Monoclinic Ta3Nb2VAs3P3 from first principles

Ta3Nb2VAs3P3 was modelled from TaNbAsP (Imm2; itself made from NbP by substitution) by replacing 33.3% of the Nb by V in an ordered pattern.

We optimised the atoms and lattice with plane-wave r2SCAN in VASP, keeping the symmetry. For comparison we relaxed it with PBEsol (VASP) and the machine-learned potential SevenNet-l3i5.

Computing times, on virtual CPUs of a shared Intel Xeon server
Method | k-points | One run
r2SCAN (VASP) | 6×6×4 | 4.3 min on 4 CPUs
PBEsol (VASP) | 6×6×4 | 4.1 min on 2 CPUs
SCAN (VASP) | 6×6×4 | 9.2 min on 2 CPUs
SevenNet-l3i5 | n/a | 1.1 s on 1 CPU
One run is the wall time to compute the 12-atom cell from scratch, at fixed geometry with those k-points, plus any analysis of its bands, orbitals and charges, which differs between methods.

The formation energy's elemental references include orthorhombic P.

Method | Formation energy (eV/atom) | Bulk modulus (GPa) | Shear modulus (GPa)
r2SCAN | −0.810 | n/a | n/a
PBEsol | −0.800 | 192 | 108
SevenNet-l3i5 | −0.718 | 172 | 78

At 0 K, PBEsol finds no imaginary vibration at the zone centre.

The crystal is monoclinic (C2). Its primitive cell in extended XYZ format, in Å:
12
Lattice="-3.3712 -3.3654 0 -1.6856 -1.6827 5.7506 -3.3663 6.7258 0" pbc="T T T"
P -3.371 -3.365 0.922
P -3.413 3.383 0.941
P -3.324 -0.022 0.941
As -5.086 3.352 3.869
As -5.054 -0.002 3.816
As -5.022 -3.357 3.869
V -1.686 -1.683 0.068
Nb -5.051 1.666 0.051
Nb -1.686 1.694 0.051
Ta -6.755 1.676 2.805
Ta -3.369 1.68 2.816
Ta -3.353 -1.681 2.805

Ta has 4 As at 2.58 to 2.62 and 2 P at 2.50 to 2.53 Å; Nb has 2 As at 2.59 to 2.60 and 4 P at 2.53 to 2.57 Å; V has 2 As at 2.55 and 4 P at 2.49 to 2.53 Å.